Crystal record: CdCo2B2O7 (R3c)

The starting structure is that of CaAl2B2O7 (R-3c), with Al replaced by Co, and Ca replaced by Cd.

VASP relaxed the atoms and the lattice in PBE+U, with PBE PAW potentials (B, O, Co, Cd), a 520 eV cutoff, Gaussian smearing of 0.05 eV, U = 3.32 eV on Co d and 5×5×5 k-points along the computed cell's own vectors. r2SCAN was run once at that geometry, with no U, from the same starting spins. The spins are collinear and spin–orbit coupling is left out, so no moment has an orbital part. An atom's moment is the part within a sphere round it, so the atoms' moments needn't add up to the cell's. In a test, such moments on V to Ni lay typically 0.2 to 0.4 μB from measured ordered moments. In a test, a search of spin orders like the one below ended with antiparallel spins for three in four known antiferromagnets, and with parallel ones for seven in eight ferromagnets.

Computing times, on virtual CPUs of a shared Intel Xeon server
Method | k-points | Work | Runs | Total CPU time
PBE+U (VASP) | 5×5×5 | 1 cell of 24 atoms, relaxed | 15 | 9.2 h
r2SCAN (VASP) | 5×5×5 | 1 cell of 24 atoms, fixed geometry | 1 | 6.2 h
A total includes any relaxation, mostly from another method's geometry, and further runs for band edges, spin states, other properties or references, whose cells and meshes can differ.

The PBE+U formation energy is against the pure elements, each relaxed by the same method but with no U on Co. It includes the fitted corrections of Wang et al. (2021) that the Materials Project uses: −0.687 eV for each O and −1.638 eV for each Co. In a test on known compounds, such values lay typically 0.05 eV per atom from measured enthalpies, and over 0.18 in one case of ten. It doesn't show whether the crystal is stable against other compounds.

Net spin moment of the 24-atom cell: PBE+U gives 4.00 μB, r2SCAN gives 1.40 μB
Formation energy: PBE+U gives −1.890 eV/atom
Volume: PBE+U gives 13.96 Å³ per atom

In PBE+U the state given has antiparallel spins that don't cancel, and a gap at the computed k-points. Its spins started with sizes of 0.6 μB on Co. The crystal was first relaxed from a start with parallel spins, and two other patterns of signs were then tried at that geometry. The lower lay 75 meV per atom of Co below the first state, so it was relaxed in its turn and is the one given. The first had antiparallel spins that don't cancel, with a net moment of 8.00 μB for this cell. An order that wasn't tried may lie lower. The relaxation kept the symmetry of the atoms and their starting spins. Any distortions of under 0.02 Å were then averaged out. The crystal started in the space group R-3c and ended in R3c. That change may belong to this one state at 0 K, and need not be seen in a sample. r2SCAN reached another spin state than PBE+U did.

The crystal is trigonal, R3c (No. 161, hexagonal axes), with a = 4.962 Å, c = 47.123 Å. These and the sites are of the conventional cell, and the computed one has 24 atoms.

Element | Site | Position | Spin moment in PBE+U (μB) | Spin moment in r2SCAN (μB)
B | 6a | 0, 0, 0.1352 | 0.02 | 0.01
B | 6a | 0, 0, 0.3638 | −0.01 | −0.01
O | 18b | 0.2861, 0.0153, 0.1357 | 0.17 | 0.18
O | 18b | 0.0491, 0.3943, 0.0300 | 0.00 | −0.12
O | 6a | 0, 0, 0.2514 | 0.56 | 0.26
Co | 6a | 0, 0, 0.2881 | 3.04 | 2.96
Co | 6a | 0, 0, 0.2131 | −2.31 | −2.76
Cd | 6a | 0, 0, 0.0012 | 0.01 | 0.00